Relaxed structures: Mg2LaZn2

In Mg2LaZn2, a fraction x of the Zn atoms was replaced by Hg. Every composition used one cell of 10 atoms with 4 of these sites, and the atoms and the lattice relaxed.

Mg2LaZn2 (Fmmm), relaxed in PBEsol (our DFT code):
{"group": "Fmmm", "cell": {"a": 6.097, "b": 6.107, "c": 11.991}, "sites": [["La", "4a", 0, 0, 0], ["Mg", "8f", 0.25, 0.25, 0.25], ["Zn", "8i", 0, 0, 0.3967]]}

Mg2LaZn2 (Fmmm), relaxed in vdW-DF3-opt2 (Quantum ESPRESSO):
{"group": "Fmmm", "cell": {"a": 6.114, "b": 6.124, "c": 11.997}, "sites": [["La", "4a", 0, 0, 0], ["Mg", "8f", 0.25, 0.25, 0.25], ["Zn", "8i", 0, 0, 0.3957]]}

Mg2LaZn2 (Fmmm), relaxed in r2SCAN (our DFT code):
{"group": "Fmmm", "cell": {"a": 6.167, "b": 6.175, "c": 12.067}, "sites": [["La", "4a", 0, 0, 0], ["Mg", "8f", 0.25, 0.25, 0.25], ["Zn", "8i", 0, 0, 0.3963]]}

Mg2LaZn2 (Fmmm), relaxed in r2SCAN-L (VASP):
{"group": "Fmmm", "cell": {"a": 6.139, "b": 6.144, "c": 11.999}, "sites": [["La", "4a", 0, 0, 0], ["Mg", "8f", 0.25, 0.25, 0.25], ["Zn", "8i", 0, 0, 0.3953]]}

Mg2LaZn2 (Fmmm), relaxed in HSE06 (our DFT code):
{"group": "Fmmm", "cell": {"a": 6.179, "b": 6.191, "c": 12.263}, "sites": [["La", "4a", 0, 0, 0], ["Mg", "8f", 0.25, 0.25, 0.25], ["Zn", "8i", 0, 0, 0.3962]]}

Mg4La2Zn3Hg (Amm2), relaxed in r2SCAN (our DFT code):
{"group": "Amm2", "cell": {"a": 6.212, "b": 6.221, "c": 12.193}, "sites": [["Hg", "2b", 0.5, 0, 0.8929], ["La", "2a", 0, 0, 0.0027], ["La", "2b", 0.5, 0, 0.5028], ["Mg", "8f", 0.245, 0.248, 0.248], ["Zn", "2a", 0, 0, 0.3971], ["Zn", "2a", 0, 0, 0.6019], ["Zn", "2b", 0.5, 0, 0.1105]]}

Mg2LaZnHg (Cmcm), relaxed in vdW-DF3-opt2 (Quantum ESPRESSO):
{"group": "Cmcm", "cell": {"a": 6.228, "b": 12.302, "c": 6.21}, "sites": [["Hg", "4c", 0, 0.3555, 0.25], ["La", "4c", 0, 0.2497, 0.75], ["Mg", "8e", 0.2452, 0, 0], ["Zn", "4c", 0, 0.1393, 0.25]]}

Mg2LaZnHg (Cmcm), relaxed in r2SCAN (our DFT code):
{"group": "Cmcm", "cell": {"a": 6.269, "b": 12.312, "c": 6.254}, "sites": [["Hg", "4c", 0, 0.3553, 0.25], ["La", "4c", 0, 0.2497, 0.75], ["Mg", "8e", 0.2459, 0, 0], ["Zn", "4c", 0, 0.1402, 0.25]]}

Mg2LaZnHg (Cmcm), relaxed in HSE06 (our DFT code):
{"group": "Cmcm", "cell": {"a": 6.279, "b": 12.463, "c": 6.263}, "sites": [["Hg", "4c", 0, 0.3553, 0.25], ["La", "4c", 0, 0.2493, 0.75], ["Mg", "8e", 0.247, 0, 0], ["Zn", "4c", 0, 0.1412, 0.25]]}

Mg4La2ZnHg3 (Amm2), unstable to distortion according to a learned potential, relaxed in r2SCAN (our DFT code):
{"group": "Amm2", "cell": {"a": 6.284, "b": 6.288, "c": 12.508}, "sites": [["Hg", "2a", 0, 0, 0.3856], ["Hg", "2a", 0, 0, 0.6134], ["Hg", "2b", 0.5, 0, 0.8957], ["La", "2a", 0, 0, 0.0033], ["La", "2b", 0.5, 0, 0.5024], ["Mg", "8f", 0.2568, 0.2479, 0.248], ["Zn", "2b", 0.5, 0, 0.1076]]}

Mg2LaHg2 (Fmmm), relaxed in PBEsol (our DFT code):
{"group": "Fmmm", "cell": {"a": 6.225, "b": 6.241, "c": 12.709}, "sites": [["Hg", "8i", 0, 0, 0.389], ["La", "4a", 0, 0, 0], ["Mg", "8f", 0.25, 0.25, 0.25]]}

Mg2LaHg2 (Fmmm), relaxed in r2SCAN (our DFT code):
{"group": "Fmmm", "cell": {"a": 6.304, "b": 6.315, "c": 12.711}, "sites": [["Hg", "8i", 0, 0, 0.3877], ["La", "4a", 0, 0, 0], ["Mg", "8f", 0.25, 0.25, 0.25]]}

Mg2LaHg2 (Fmmm), relaxed in HSE06 (our DFT code):
{"group": "Fmmm", "cell": {"a": 6.306, "b": 6.319, "c": 12.826}, "sites": [["Hg", "8i", 0, 0, 0.3888], ["La", "4a", 0, 0, 0], ["Mg", "8f", 0.25, 0.25, 0.25]]}
